Relaxed structures: CdHg4SSe4

In CdHg4SSe4, every Hg atom was replaced by Mg or Zn. Each began in the structure of CdHg4SSe4, and the atoms and the lattice relaxed within its symmetry.

CdHg4SSe4 (Imm2), relaxed in PBEsol:
{"group": "Imm2", "cell": {"a": 4.301, "b": 4.302, "c": 30.243}, "sites": [["Cd", "2b", 0, 0.5, 0.5021], ["Hg", "2b", 0, 0.5, 0.1035], ["Hg", "2b", 0, 0.5, 0.2981], ["Hg", "2b", 0, 0.5, 0.6957], ["Hg", "2b", 0, 0.5, 0.9006], ["S", "2a", 0, 0, 0.6496], ["Se", "2a", 0, 0, 0.0522], ["Se", "2a", 0, 0, 0.2469], ["Se", "2a", 0, 0, 0.4519], ["Se", "2a", 0, 0, 0.8494]]}

CdMg4SSe4 (Imm2), relaxed in PBEsol:
{"group": "Imm2", "cell": {"a": 4.192, "b": 4.193, "c": 29.322}, "sites": [["Cd", "2b", 0, 0.5, 0.4975], ["Mg", "2b", 0, 0.5, 0.1016], ["Mg", "2b", 0, 0.5, 0.3041], ["Mg", "2b", 0, 0.5, 0.7031], ["Mg", "2b", 0, 0.5, 0.8938], ["S", "2a", 0, 0, 0.8489], ["Se", "2a", 0, 0, 0.0513], ["Se", "2a", 0, 0, 0.2537], ["Se", "2a", 0, 0, 0.4438], ["Se", "2a", 0, 0, 0.6523]]}

CdMg4SSe4 (Imm2), relaxed in r2SCAN:
{"group": "Imm2", "cell": {"a": 4.2, "b": 4.2, "c": 29.49}, "sites": [["Cd", "2b", 0, 0.5, 0.4976], ["Mg", "2b", 0, 0.5, 0.1021], ["Mg", "2b", 0, 0.5, 0.3037], ["Mg", "2b", 0, 0.5, 0.7031], ["Mg", "2b", 0, 0.5, 0.8934], ["S", "2a", 0, 0, 0.8486], ["Se", "2a", 0, 0, 0.0521], ["Se", "2a", 0, 0, 0.2535], ["Se", "2a", 0, 0, 0.4432], ["Se", "2a", 0, 0, 0.6526]]}

CdZn4SSe4 (Imm2), relaxed in PBEsol:
{"group": "Imm2", "cell": {"a": 3.995, "b": 3.996, "c": 28.492}, "sites": [["Cd", "2b", 0, 0.5, 0.5022], ["S", "2a", 0, 0, 0.6537], ["Se", "2a", 0, 0, 0.0608], ["Se", "2a", 0, 0, 0.2468], ["Se", "2a", 0, 0, 0.4434], ["Se", "2a", 0, 0, 0.8452], ["Zn", "2b", 0, 0.5, 0.1097], ["Zn", "2b", 0, 0.5, 0.296], ["Zn", "2b", 0, 0.5, 0.6976], ["Zn", "2b", 0, 0.5, 0.8945]]}

CdZn4SSe4 (Imm2), relaxed in r2SCAN:
{"group": "Imm2", "cell": {"a": 4.019, "b": 4.02, "c": 28.693}, "sites": [["Cd", "2b", 0, 0.5, 0.5021], ["S", "2a", 0, 0, 0.6538], ["Se", "2a", 0, 0, 0.061], ["Se", "2a", 0, 0, 0.2469], ["Se", "2a", 0, 0, 0.4432], ["Se", "2a", 0, 0, 0.8451], ["Zn", "2b", 0, 0.5, 0.1098], ["Zn", "2b", 0, 0.5, 0.2959], ["Zn", "2b", 0, 0.5, 0.6978], ["Zn", "2b", 0, 0.5, 0.8943]]}
